Magnetic moments of Lu3Co3Sb4 (I-43d)

The starting structure is that of Nd3Cu3Sb4 (I-43d), with Cu replaced by Co, and Nd replaced by Lu.

VASP relaxed the atoms and the lattice in PBE, with PBE PAW potentials (Co, Sb, Lu_3), a 520 eV cutoff, Gaussian smearing of 0.1 eV and 4×4×4 k-points along the computed cell's own vectors. The spins are collinear and spin–orbit coupling is left out, so no moment has an orbital part. An atom's moment is the part within a sphere round it, so the atoms' moments needn't add up to the cell's. In a test, a search of spin orders like the one below ended with antiparallel spins for three in four known antiferromagnets, and with parallel ones for seven in eight ferromagnets.

Computing times, on virtual CPUs of a shared Intel Xeon server
Method | k-points | Work | Runs | Total CPU time
PBE (VASP) | 4×4×4 | 1 cell of 20 atoms, relaxed | 4 | 3.3 h
A total includes any relaxation, mostly from another method's geometry, and further runs for band edges, spin states, other properties or references, whose cells and meshes can differ.

The PBE formation energy is against the pure elements, each relaxed by the same method, and has no fitted corrections. In a test on known compounds, such values lay typically 0.05 eV per atom from measured enthalpies, and over 0.18 in one case of ten. It doesn't show whether the crystal is stable against other compounds.

Net spin moment of the 20-atom cell: PBE gives 0.91 μB
Formation energy: PBE gives −0.577 eV/atom
Volume: PBE gives 20.64 Å³ per atom

In PBE the state given has parallel spins, and no gap or one of under 0.1 eV. Its spins started with sizes of 2.5 μB on Co. The crystal was first relaxed from a start with parallel spins, and two other patterns of signs were then tried at that geometry. The first state is the one given. The nearest other had no atom with a moment of 0.1 μB or more, with a net moment of 0.00 μB for this cell, and lay within 1 meV per atom of Co of it, above or below. So small a difference leaves the true order open. The relaxation kept the symmetry of the atoms and their starting spins. Any distortions of under 0.02 Å were then averaged out.

The crystal is cubic, I-43d (No. 220), with a = 9.381 Å. These and the sites are of the conventional cell, and the computed one has 20 atoms.

Element | Site | Position | Spin moment in PBE (μB)
Co | 12a | 0, 1/4, 0.3750 | 0.14
Sb | 16c | 0.1819, 0.1819, 0.1819 | 0.00
Lu | 12b | 0, 1/4, 0.8750 | 0.00